Relaxed structures: GaAlN2

One point defect at a time was put into GaAlN2: N vacancy; Ga vacancy; O interstitial. The perfect cell has 32 atoms. Its lattice was held, and the atoms relaxed.

A neutral O interstitial in GaAlN2 (P-4m2), 32-atom cell, relaxed in PBEsol (VASP):
33
Lattice="6.2838 0 4.4227 0 6.2838 4.4227 -6.2838 0 4.4227" pbc="T T T"
N -0.044 1.571 1.153
Al 1.244 1.571 2.483
N 1.441 3.203 3.38
Ga 3.087 3.147 4.422
Ga -0.025 6.27 4.438
Ga -0.106 3.161 4.498
N -2.769 1.571 5.16
N 0.009 1.571 5.613
N 3.103 1.571 5.561
N -3.198 4.684 5.588
N -0.056 4.728 5.598
N 3.086 4.742 5.588
O -3.376 1.571 6.477
Al 1.557 1.571 6.644
Al 4.65 1.571 6.614
Al -1.611 4.696 6.633
Al 1.503 4.733 6.648
Al 4.673 4.73 6.633
Al -1.551 1.571 6.687
N 4.703 3.158 7.639
N -1.581 6.267 7.639
N -1.589 3.163 7.729
N 1.523 3.151 7.685
N 4.695 6.262 7.729
N 1.441 6.223 7.802
Ga 3.127 3.229 8.738
Ga -3.157 6.197 8.738
Ga 3.087 6.278 8.845
Ga -0.025 3.156 8.861
Ga -0.106 6.264 8.92
N -0.056 4.698 10.021
Al 1.503 4.693 11.071
N 1.523 6.275 12.107
